Relaxed structures: Hg2Zn6S5Se3

In Hg2Zn6S5Se3, one Se atom in 9 (site 1 of 3) was replaced by Cl, As or Te. All runs used one cell of 48 atoms, in which the atoms and the lattice relaxed.

Hg2Zn6S5Se3 (R3m), relaxed in r2SCAN:
{"group": "R3m", "cell": {"a": 3.953, "c": 78.835}, "sites": [["Hg", "3a", 0, 0, 0.6193], ["Hg", "3a", 0, 0, 0.9982], ["S", "3a", 0, 0, 0.2153], ["S", "3a", 0, 0, 0.4714], ["S", "3a", 0, 0, 0.5872], ["S", "3a", 0, 0, 0.8434], ["S", "3a", 0, 0, 0.9666], ["Se", "3a", 0, 0, 0.098], ["Se", "3a", 0, 0, 0.3478], ["Se", "3a", 0, 0, 0.7228], ["Zn", "3a", 0, 0, 0.1291], ["Zn", "3a", 0, 0, 0.2449], ["Zn", "3a", 0, 0, 0.3787], ["Zn", "3a", 0, 0, 0.501], ["Zn", "3a", 0, 0, 0.7538], ["Zn", "3a", 0, 0, 0.8729]]}

Hg2Zn6S5Se3 (R3m), relaxed in PBEsol:
{"group": "R3m", "cell": {"a": 3.926, "c": 78.344}, "sites": [["Hg", "3a", 0, 0, 0.002], ["Hg", "3a", 0, 0, 0.3807], ["S", "3a", 0, 0, 0.0335], ["S", "3a", 0, 0, 0.1566], ["S", "3a", 0, 0, 0.4127], ["S", "3a", 0, 0, 0.5286], ["S", "3a", 0, 0, 0.7847], ["Se", "3a", 0, 0, 0.2772], ["Se", "3a", 0, 0, 0.6523], ["Se", "3a", 0, 0, 0.902], ["Zn", "3a", 0, 0, 0.127], ["Zn", "3a", 0, 0, 0.2462], ["Zn", "3a", 0, 0, 0.4989], ["Zn", "3a", 0, 0, 0.6214], ["Zn", "3a", 0, 0, 0.755], ["Zn", "3a", 0, 0, 0.8708]]}

Hg2Zn6S5Se3 (R3m), relaxed in PBEsol0:
{"group": "R3m", "cell": {"a": 3.929, "c": 78.025}, "sites": [["Hg", "3a", 0, 0, 0.0018], ["Hg", "3a", 0, 0, 0.3802], ["S", "3a", 0, 0, 0.0335], ["S", "3a", 0, 0, 0.1565], ["S", "3a", 0, 0, 0.4123], ["S", "3a", 0, 0, 0.5287], ["S", "3a", 0, 0, 0.7844], ["Se", "3a", 0, 0, 0.2775], ["Se", "3a", 0, 0, 0.6527], ["Se", "3a", 0, 0, 0.9022], ["Zn", "3a", 0, 0, 0.1268], ["Zn", "3a", 0, 0, 0.2464], ["Zn", "3a", 0, 0, 0.4989], ["Zn", "3a", 0, 0, 0.6217], ["Zn", "3a", 0, 0, 0.7546], ["Zn", "3a", 0, 0, 0.871]]}

Cl substituting for Se (site 1 of 3) in Hg2Zn6S5Se3 (R3m), 1 in 9, relaxed in r2SCAN:
48
Lattice="-5.9231 -3.4197 0.0004 5.9235 -3.4205 -0.0002 1.9731 1.1391 26.4929" pbc="T T T"
Hg -1.976 -3.421 0.167
Hg 1.973 -3.421 0.195
Hg -0.002 -0.001 0.195
S -1.974 -3.42 2.647
S 1.975 -3.42 2.667
S 0 0 2.667
Hg -0.007 -4.556 3.785
Hg -1.974 -1.148 3.785
Hg 1.981 -1.136 3.785
S 0 -4.56 6.364
S -1.974 -1.14 6.364
S 1.975 -1.14 6.364
Zn -3.949 -2.28 7.035
Zn 0 -2.28 7.036
Zn 3.949 -2.28 7.035
S -3.949 -2.28 9.413
S 0 -2.28 9.414
S 3.949 -2.281 9.413
Zn -1.975 -3.42 10.081
Zn 1.975 -3.421 10.082
Zn -0.001 0 10.082
S -1.976 -3.421 12.46
S 1.975 -3.421 12.46
S 5.923 -3.42 12.46
Zn 0 -4.561 13.123
Zn -1.975 -1.14 13.123
Zn 1.974 -1.14 13.123
S 0 -4.557 15.51
S -1.972 -1.142 15.51
S 1.971 -1.142 15.51
Zn -0.001 -2.28 16.049
Zn -3.95 -2.28 16.16
Zn 3.948 -2.281 16.16
Se -3.95 -2.28 18.636
Se 3.949 -2.281 18.636
Cl 0.001 -2.28 18.661
Zn -2.095 -3.489 19.648
Zn 2.092 -3.488 19.647
Zn 5.923 -3.285 19.647
Se -1.953 -3.407 22.013
Se 1.953 -3.408 22.013
Se 0 -0.025 22.013
Zn 0 -4.586 22.95
Zn 3.927 -4.548 22.949
Zn 1.997 -1.127 22.95
Se -0.002 -4.571 25.325
Se 3.939 -4.557 25.325
Se 1.98 -1.137 25.325

Cl substituting for Se (site 1 of 3) in Hg2Zn6S5Se3 (R3m), 1 in 9, relaxed in PBEsol:
48
Lattice="-5.8912 -3.4013 0.0008 5.8918 -3.4023 -0.0004 1.9612 1.1323 26.2551" pbc="T T T"
Hg -1.965 -3.402 0.172
Hg 1.963 -3.403 0.203
Hg -0.002 -0.001 0.203
S -1.964 -3.402 2.634
S 1.964 -3.402 2.656
S -0.001 0 2.656
Hg -0.007 -4.532 3.745
Hg -1.964 -1.142 3.745
Hg 1.97 -1.131 3.744
S -0.001 -4.536 6.285
S -1.964 -1.135 6.285
S 1.964 -1.134 6.284
Zn -3.928 -2.268 6.958
Zn 0 -2.268 6.958
Zn 3.927 -2.269 6.957
S -3.929 -2.268 9.313
S -0.001 -2.268 9.314
S 3.927 -2.269 9.312
Zn -1.965 -3.402 9.981
Zn 1.963 -3.403 9.981
Zn -0.001 0 9.981
S -1.966 -3.403 12.339
S 1.964 -3.403 12.339
S 5.891 -3.402 12.339
Zn -0.001 -4.536 13.001
Zn -1.965 -1.135 13.001
Zn 1.963 -1.135 13.001
S -0.001 -4.535 15.369
S -1.963 -1.135 15.369
S 1.961 -1.136 15.369
Zn -0.001 -2.269 15.903
Zn -3.929 -2.268 16.015
Zn 3.926 -2.269 16.014
Se -3.929 -2.268 18.477
Cl 0 -2.268 18.507
Se 3.927 -2.269 18.476
Zn -2.064 -3.46 19.468
Zn 2.06 -3.459 19.467
Zn 5.89 -3.291 19.466
Se -1.941 -3.389 21.838
Se 1.94 -3.389 21.837
Se -0.001 -0.027 21.837
Zn -0.001 -4.563 22.752
Zn 3.904 -4.523 22.752
Zn 1.986 -1.121 22.752
Se -0.003 -4.548 25.129
Se 3.916 -4.533 25.129
Se 1.969 -1.131 25.129

Cl substituting for Se (site 1 of 3) in Hg2Zn6S5Se3 (R3m), 1 in 9, relaxed in HSE06:
48
Lattice="-5.9707 -3.4472 -0.0002 5.9706 -3.447 0.0001 1.9909 1.1494 26.513" pbc="T T T"
Hg -1.99 -3.447 0.173
Hg 1.99 -3.447 0.193
Hg 0 0 0.193
S -1.99 -3.447 2.666
S 1.99 -3.447 2.679
S 0 0 2.679
Hg -0.004 -4.594 3.741
Hg -1.99 -1.154 3.741
Hg 1.994 -1.147 3.742
S 0 -4.596 6.32
S -1.99 -1.149 6.32
S 1.99 -1.149 6.321
Zn -3.98 -2.298 6.998
Zn 0 -2.298 6.998
Zn 3.981 -2.298 6.998
S -3.98 -2.298 9.39
S 0 -2.298 9.391
S 3.981 -2.298 9.39
Zn -1.99 -3.447 10.061
Zn 1.991 -3.447 10.061
Zn 0 0 10.061
S -1.99 -3.447 12.455
S 1.991 -3.447 12.455
S 0 0.001 12.455
Zn 0 -4.597 13.121
Zn 3.98 -4.595 13.122
Zn 1.992 -1.148 13.122
S 0 -4.592 15.524
S -1.986 -1.151 15.524
S 1.987 -1.151 15.524
Zn 0 -2.298 16.064
Zn -3.98 -2.298 16.186
Zn 3.981 -2.298 16.186
Se -3.98 -2.298 18.678
Cl -0.001 -2.298 18.699
Se 3.981 -2.297 18.678
Zn -2.107 -3.515 19.687
Zn 2.111 -3.516 19.687
Zn 5.971 -3.308 19.687
Se -1.97 -3.436 22.072
Se 1.971 -3.436 22.073
Se 0 -0.023 22.073
Zn 0 -4.62 23.006
Zn 3.96 -4.584 23.006
Zn 2.011 -1.137 23.006
Se 0 -4.602 25.405
Se 3.976 -4.593 25.406
Se 1.997 -1.145 25.405

As substituting for Se (site 1 of 3) in Hg2Zn6S5Se3 (R3m), 1 in 9, spin-polarized, relaxed in r2SCAN:
48
Lattice="-5.9143 -3.4146 -0.0001 5.9144 -3.4149 0.0001 1.9719 1.1385 26.3886" pbc="T T T"
Hg 1.972 -3.415 0.135
Hg 0 0 0.135
Hg -1.971 -3.415 0.216
S 1.972 -3.414 2.63
S 0 0 2.63
S -1.971 -3.414 2.684
Hg 0.018 -4.564 3.772
Hg 3.943 -4.532 3.773
Hg 1.954 -1.148 3.772
S 0.002 -4.554 6.288
S 3.943 -4.551 6.289
S 1.971 -1.139 6.289
Zn -3.942 -2.276 7.015
Zn 0 -2.276 7.013
Zn 3.943 -2.276 7.015
S -3.942 -2.277 9.335
S 0 -2.277 9.332
S 3.943 -2.276 9.335
Zn -1.97 -3.414 10.071
Zn 1.971 -3.414 10.07
Zn 0 -0.001 10.07
S -1.968 -3.413 12.388
S 1.968 -3.413 12.387
S 0 -0.004 12.387
Zn 0 -4.558 13.124
Zn 3.939 -4.55 13.124
Zn 1.976 -1.136 13.124
S 0 -4.563 15.441
S 3.935 -4.548 15.441
S 1.98 -1.134 15.441
Zn -3.943 -2.276 16.16
Zn 0 -2.277 16.226
Zn 3.943 -2.277 16.16
Se -3.943 -2.276 18.637
As 0 -2.276 18.612
Se 3.943 -2.276 18.638
Zn -1.923 -3.387 19.47
Zn 1.923 -3.387 19.47
Zn 0 -0.056 19.47
Se -1.983 -3.421 21.952
Se 1.984 -3.421 21.952
Se 5.915 -3.401 21.952
Zn 0.001 -4.539 22.786
Zn -1.959 -1.145 22.786
Zn 1.96 -1.145 22.786
Se 1.952 -1.15 25.25
Se 0.001 -4.529 25.25
Se -1.95 -1.15 25.25

As substituting for Se (site 1 of 3) in Hg2Zn6S5Se3 (R3m), 1 in 9, spin-polarized, relaxed in PBEsol:
48
Lattice="-5.8775 -3.3934 -0.0003 5.8777 -3.3937 0.0001 1.9601 1.1317 26.196" pbc="T T T"
Hg -1.959 -3.393 0.209
Hg 1.959 -3.393 0.154
Hg 0 0 0.154
S 1.959 -3.393 2.624
S 0 0 2.624
S -1.958 -3.393 2.66
Hg 0.012 -4.532 3.74
Hg 3.918 -4.511 3.74
Hg 1.949 -1.137 3.74
S 0.002 -4.525 6.236
S 3.919 -4.523 6.236
S 1.959 -1.131 6.236
Zn -3.917 -2.262 6.953
Zn 0.001 -2.262 6.951
Zn 3.919 -2.262 6.954
S -3.918 -2.262 9.264
S 0 -2.262 9.26
S 3.919 -2.262 9.264
Zn -1.958 -3.393 9.988
Zn 1.959 -3.393 9.988
Zn 0 -0.001 9.988
S -1.955 -3.391 12.295
S 1.956 -3.391 12.294
S 0 -0.004 12.294
Zn 0.001 -4.53 13.02
Zn 3.914 -4.522 13.02
Zn 1.964 -1.128 13.02
S 0 -4.533 15.327
S 3.912 -4.52 15.327
S 1.967 -1.127 15.327
Zn -3.918 -2.262 16.037
Zn 3.919 -2.262 16.037
Zn 0 -2.262 16.093
Se -3.918 -2.262 18.501
As 0.001 -2.262 18.472
Se 3.919 -2.262 18.501
Zn -1.914 -3.367 19.332
Zn 1.914 -3.368 19.332
Zn 0 -0.052 19.332
Se -1.971 -3.4 21.797
Se 1.972 -3.4 21.797
Se 5.878 -3.379 21.797
Zn 0.001 -4.511 22.633
Zn -1.947 -1.138 22.633
Zn 1.948 -1.138 22.633
Se 0.001 -4.508 25.081
Se -1.944 -1.139 25.081
Se 1.946 -1.139 25.081

As substituting for Se (site 1 of 3) in Hg2Zn6S5Se3 (R3m), 1 in 9, spin-polarized, relaxed in PBEsol0:
48
Lattice="-5.8702 -3.3892 0.0018 5.8758 -3.3988 -0.0009 1.9507 1.1263 26.1385" pbc="T T T"
Hg -1.957 -3.393 0.19
Hg 1.955 -3.395 0.16
Hg -0.002 -0.005 0.16
S -1.953 -3.391 2.645
S 1.962 -3.394 2.624
S 0.002 0 2.624
Hg 0.01 -4.529 3.704
Hg 3.919 -4.521 3.703
Hg 1.953 -1.136 3.705
S 0.005 -4.526 6.19
S 3.919 -4.527 6.19
S 1.959 -1.133 6.19
Zn -3.914 -2.26 6.914
Zn 0.001 -2.263 6.911
Zn 3.916 -2.266 6.912
S -3.914 -2.26 9.224
S 0.001 -2.263 9.22
S 3.916 -2.266 9.222
Zn -1.956 -3.393 9.953
Zn 1.957 -3.396 9.95
Zn -0.002 -0.002 9.95
S -1.953 -3.391 12.26
S 1.955 -3.395 12.258
S -0.002 -0.005 12.258
Zn 0.001 -4.533 12.988
Zn 3.911 -4.527 12.987
Zn 1.96 -1.132 12.985
S 0.002 -4.537 15.297
S 3.908 -4.524 15.296
S 1.963 -1.13 15.293
Zn -3.915 -2.263 16.011
Zn 3.913 -2.266 16.009
Zn -0.002 -2.265 16.06
As 0.004 -2.262 18.44
Se -3.909 -2.276 18.476
Se 3.905 -2.254 18.475
Zn -1.92 -3.372 19.335
Zn 1.898 -3.392 19.312
Zn -0.028 -0.056 19.312
Se -1.962 -3.397 21.791
Se 1.971 -3.404 21.778
Se 5.874 -3.386 21.777
Zn 0.005 -4.518 22.608
Zn -1.95 -1.132 22.608
Zn 1.943 -1.142 22.596
Se -0.003 -4.522 25.066
Se -1.957 -1.137 25.066
Se 1.942 -1.142 25.057

As substituting for Se (site 1 of 3) in Hg2Zn6S5Se3 (R3m), 1 in 9, spin-polarized, relaxed in HSE06:
48
Lattice="-5.95 -3.4352 0.0018 5.9553 -3.4443 -0.0009 1.9771 1.1415 26.4436" pbc="T T T"
Hg -1.983 -3.439 0.201
Hg 1.983 -3.44 0.152
Hg -0.001 -0.004 0.152
S -1.98 -3.437 2.685
S 1.988 -3.44 2.653
S 0.002 0 2.653
Hg 0.013 -4.593 3.738
Hg 3.971 -4.578 3.737
Hg 1.975 -1.154 3.738
S 0.004 -4.587 6.258
S 3.971 -4.588 6.257
S 1.984 -1.149 6.258
Zn -3.968 -2.291 6.992
Zn 0 -2.294 6.989
Zn 3.969 -2.297 6.99
S -3.968 -2.291 9.328
S 0 -2.294 9.325
S 3.969 -2.297 9.327
Zn -1.983 -3.439 10.068
Zn 1.983 -3.442 10.065
Zn -0.003 -0.002 10.065
S -1.98 -3.438 12.401
S 1.981 -3.441 12.399
S -0.002 -0.005 12.399
Zn 0.001 -4.594 13.14
Zn 3.964 -4.588 13.139
Zn 1.986 -1.148 13.137
S 0.002 -4.6 15.474
S 3.959 -4.584 15.473
S 1.991 -1.144 15.471
Zn -3.968 -2.293 16.196
Zn 3.967 -2.296 16.194
Zn -0.001 -2.295 16.253
Se -3.962 -2.305 18.694
As 0.004 -2.292 18.66
Se 3.959 -2.285 18.692
Zn 1.924 -3.436 19.541
Zn -0.027 -0.058 19.541
Zn -1.945 -3.417 19.563
Se 1.996 -3.45 22.039
Se 5.952 -3.432 22.038
Se -1.991 -3.444 22.05
Zn 0.003 -4.579 22.877
Zn 1.969 -1.158 22.867
Zn -1.977 -1.149 22.877
Se -0.003 -4.578 25.367
Se -1.979 -1.155 25.367
Se 1.965 -1.16 25.359

Te substituting for Se (site 1 of 3) in Hg2Zn6S5Se3 (R3m), 1 in 9, relaxed in r2SCAN:
48
Lattice="-5.9528 -3.4369 -0.0001 5.9528 -3.4368 0.0001 1.9847 1.1459 26.3515" pbc="T T T"
Hg 1.984 -3.437 0.126
Hg 0 0 0.126
Hg -1.984 -3.437 0.237
S 1.984 -3.437 2.637
S 0 0 2.637
S -1.984 -3.437 2.709
Hg 0.024 -4.597 3.744
Hg 3.968 -4.555 3.744
Hg 1.961 -1.159 3.744
S 0.002 -4.584 6.28
S 3.969 -4.58 6.28
S 1.983 -1.146 6.28
Zn -3.968 -2.291 6.978
Zn 0 -2.291 6.975
Zn 3.969 -2.291 6.978
S -3.968 -2.291 9.314
S 0 -2.291 9.31
S 3.969 -2.29 9.314
Zn -1.982 -3.436 10.02
Zn 1.983 -3.436 10.018
Zn 0 -0.001 10.018
S -1.978 -3.433 12.351
S 1.979 -3.433 12.351
S 0 -0.007 12.351
Zn 0 -4.594 13.057
Zn 3.958 -4.576 13.057
Zn 1.995 -1.139 13.057
S 0 -4.599 15.39
S 3.955 -4.574 15.39
S 1.999 -1.137 15.39
Zn 0 -2.291 16.033
Zn -3.968 -2.291 16.126
Zn 3.969 -2.291 16.127
Se -3.968 -2.291 18.596
Te 0 -2.291 18.623
Se 3.969 -2.291 18.596
Zn -2.089 -3.497 19.532
Zn 2.089 -3.497 19.532
Zn 5.953 -3.315 19.532
Se -2.002 -3.447 21.971
Se 2.002 -3.447 21.971
Se 5.953 -3.416 21.971
Zn 0 -4.57 22.816
Zn -1.974 -1.152 22.816
Zn 1.974 -1.152 22.816
Se 0 -4.55 25.249
Se -1.956 -1.162 25.249
Se 1.957 -1.162 25.249

Te substituting for Se (site 1 of 3) in Hg2Zn6S5Se3 (R3m), 1 in 9, relaxed in PBEsol:
48
Lattice="-5.9128 -3.4138 -0.0002 5.9129 -3.4138 0.0001 1.9716 1.1383 26.1831" pbc="T T T"
Hg -1.971 -3.414 0.233
Hg 1.971 -3.414 0.156
Hg 0 0 0.156
S 1.971 -3.413 2.633
S 0 0 2.633
S -1.97 -3.413 2.684
Hg 0.016 -4.562 3.722
Hg 3.941 -4.533 3.722
Hg 1.956 -1.147 3.722
S 0.002 -4.552 6.235
S 3.942 -4.55 6.235
S 1.971 -1.138 6.235
Zn -3.941 -2.276 6.927
Zn 0 -2.276 6.924
Zn 3.943 -2.275 6.928
S 0 -2.276 9.248
S -3.941 -2.276 9.252
S 3.943 -2.275 9.252
Zn -1.969 -3.413 9.949
Zn 1.97 -3.413 9.948
Zn 0.001 -0.001 9.948
S -1.964 -3.41 12.271
S 1.966 -3.41 12.27
S 0.001 -0.006 12.27
Zn 0.001 -4.563 12.966
Zn 3.933 -4.546 12.966
Zn 1.981 -1.132 12.966
S 0 -4.567 15.29
S 3.929 -4.544 15.29
S 1.985 -1.13 15.29
Zn 0 -2.276 15.921
Zn -3.941 -2.276 16.012
Zn 3.942 -2.276 16.013
Se -3.942 -2.276 18.471
Te 0 -2.276 18.501
Se 3.942 -2.276 18.471
Zn -2.076 -3.474 19.406
Zn 2.076 -3.474 19.406
Zn 5.913 -3.292 19.406
Se -1.988 -3.423 21.833
Se 1.988 -3.423 21.834
Se 5.913 -3.395 21.834
Zn 0 -4.54 22.676
Zn -1.961 -1.144 22.676
Zn 1.961 -1.144 22.676
Se 0 -4.528 25.1
Se -1.95 -1.15 25.1
Se 1.951 -1.15 25.1

Te substituting for Se (site 1 of 3) in Hg2Zn6S5Se3 (R3m), 1 in 9, relaxed in PBEsol0:
48
Lattice="-5.9151 -3.4151 0 5.9151 -3.4151 0 1.9718 1.1384 26.079" pbc="T T T"
Hg 1.971 -3.415 0.145
Hg 0 0 0.145
Hg -1.972 -3.415 0.211
S 1.972 -3.415 2.626
S 0 0 2.626
S -1.971 -3.415 2.668
Hg 0.013 -4.561 3.673
Hg 3.943 -4.538 3.673
Hg 1.959 -1.146 3.673
S 0.001 -4.554 6.177
S 3.943 -4.552 6.177
S 1.971 -1.139 6.177
Zn -3.943 -2.277 6.871
Zn 0 -2.277 6.869
Zn 3.944 -2.276 6.871
S -3.943 -2.277 9.196
S 0 -2.277 9.192
S 3.944 -2.276 9.196
Zn -1.97 -3.414 9.894
Zn 1.971 -3.414 9.893
Zn 0 -0.001 9.893
S -1.966 -3.412 12.216
S 1.966 -3.412 12.215
S 0 -0.007 12.215
Zn 0 -4.565 12.914
Zn 3.934 -4.547 12.914
Zn 1.982 -1.133 12.914
S 0 -4.57 15.237
S 3.93 -4.545 15.237
S 1.986 -1.13 15.237
Zn 0 -2.277 15.87
Zn -3.943 -2.277 15.965
Zn 3.943 -2.277 15.965
Se -3.943 -2.277 18.42
Te 0 -2.277 18.446
Se 3.943 -2.277 18.42
Zn -2.076 -3.476 19.35
Zn 2.076 -3.476 19.35
Zn 5.915 -3.294 19.35
Se -1.988 -3.424 21.775
Se 1.988 -3.425 21.775
Se 5.915 -3.397 21.775
Zn 0 -4.542 22.611
Zn -1.962 -1.144 22.611
Zn 1.962 -1.144 22.611
Se 0 -4.534 25.033
Se -1.955 -1.148 25.033
Se 1.954 -1.148 25.033

Te substituting for Se (site 1 of 3) in Hg2Zn6S5Se3 (R3m), 1 in 9, relaxed in HSE06:
48
Lattice="-5.9935 -3.4604 0 5.9935 -3.4604 0 1.998 1.1535 26.3888" pbc="T T T"
Hg 1.998 -3.46 0.137
Hg 0 0 0.137
Hg -1.998 -3.46 0.215
S -1.997 -3.46 2.703
S 1.998 -3.46 2.655
S 0 0 2.655
Hg 0.015 -4.623 3.706
Hg 3.995 -4.596 3.706
Hg 1.983 -1.162 3.706
S 0.001 -4.615 6.245
S 3.995 -4.612 6.245
S 1.997 -1.154 6.245
Zn 0 -2.307 6.949
Zn -3.995 -2.307 6.951
Zn 3.996 -2.307 6.951
S -3.995 -2.307 9.302
S 0 -2.307 9.298
S 3.996 -2.306 9.302
Zn -1.996 -3.46 10.012
Zn 1.997 -3.46 10.011
Zn 0 -0.001 10.011
S -1.992 -3.457 12.359
S 1.992 -3.457 12.359
S 0 -0.006 12.359
Zn 0 -4.626 13.07
Zn 3.985 -4.608 13.07
Zn 2.008 -1.147 13.07
S 0 -4.63 15.418
S 3.982 -4.606 15.418
S 2.012 -1.145 15.418
Zn 0 -2.307 16.065
Zn -3.996 -2.307 16.158
Zn 3.996 -2.307 16.158
Se -3.996 -2.307 18.644
Se 3.996 -2.307 18.644
Te 0 -2.307 18.67
Zn -2.102 -3.521 19.581
Zn 2.102 -3.521 19.581
Zn 5.994 -3.34 19.581
Se -2.014 -3.47 22.038
Se 2.014 -3.47 22.038
Se 5.994 -3.442 22.038
Zn 0 -4.604 22.883
Zn -1.989 -1.159 22.883
Zn 1.989 -1.159 22.883
Se 0 -4.592 25.337
Se -1.979 -1.164 25.337
Se 1.979 -1.164 25.337
